Hexagonal Fe2BC from first principles

Fe2BC was built from RuB (P-6m2) by making a 4 + 4 superlattice of B and C (0001) planes, then replacing Ru by Fe.

How was it computed?
The geometry is from PBEsol (VASP, 520 eV cutoff) under symmetry constraints. Single-point runs followed with r2SCAN (Quantum ESPRESSO). Values from the machine-learned potential SevenNet-l3i5 follow a separate relaxation.

Computing times, on virtual CPUs of a shared Intel Xeon server
Method | k-points | One run
PBEsol (VASP) | 13×13×2 | not given
r2SCAN (Quantum ESPRESSO) | 13×13×2 | 19 min on 16 CPUs
SevenNet-l3i5 | n/a | 1.4 s on 1 CPU
PBEsol+DMFT (w2dynamics) | 14×14×2 | not given
One run is the wall time to compute the 16-atom cell from scratch, at fixed geometry with those k-points, plus any analysis of its bands, orbitals and charges, which differs between methods. DMFT's k-points and times are for primitive cells, which can have fewer atoms, and one run covers its bands and all the iterations of its loop.

The formation energy's elemental references include diamond-cubic C. The density of states is a broadened average over interpolated bands, and can be 20% or more from the value at the Fermi level itself. The spins were started parallel, and another order may lie lower.

Where are the atoms?
data_Fe2BC
_symmetry_space_group_name_H-M 'P-6m2'
_symmetry_Int_Tables_number 187
_cell_length_a 2.663
_cell_length_b 2.663
_cell_length_c 20.36
_cell_angle_alpha 90
_cell_angle_beta 90
_cell_angle_gamma 120
loop_
_atom_site_label
_atom_site_fract_x
_atom_site_fract_y
_atom_site_fract_z
C1 0.3333 0.6667 0.1824
C2 0.3333 0.6667 0.0607
B1 0.3333 0.6667 0.307
B2 0.3333 0.6667 0.4352
Fe1 0 0 0.2403
Fe2 0 0 0.1203
Fe3 0 0 0
Fe4 0 0 0.3702
Fe5 0 0 0.5

What is known of its stability?
At 0 K, SevenNet-l3i5 finds no imaginary vibration at the zone centre.

What does the calculation predict?
Formation energy (eV/atom): PBEsol gives −0.023, SevenNet-l3i5 gives 0.070
Spin moment per atom (μB): PBEsol gives 0.05, r2SCAN gives 0.32
Volume per atom (Å³): PBEsol gives 7.82, SevenNet-l3i5 gives 8.12
Bulk modulus (GPa): SevenNet-l3i5 gives 344
Density of states within 0.4 eV of E_F (states/eV per atom): PBEsol gives 0.57, r2SCAN gives 0.49

It has no band gap in PBEsol, and the states at the Fermi level are mainly Fe d. Dynamical mean-field theory (PBEsol+DMFT in w2dynamics; U = 6.6 eV and J = 0.82 eV on Fe d) describes the paramagnet at 600 K. Such results depend on U and J. The paramagnet is a Fermi liquid. It has a mass enhancement of 1.4 and no large unscreened d moment.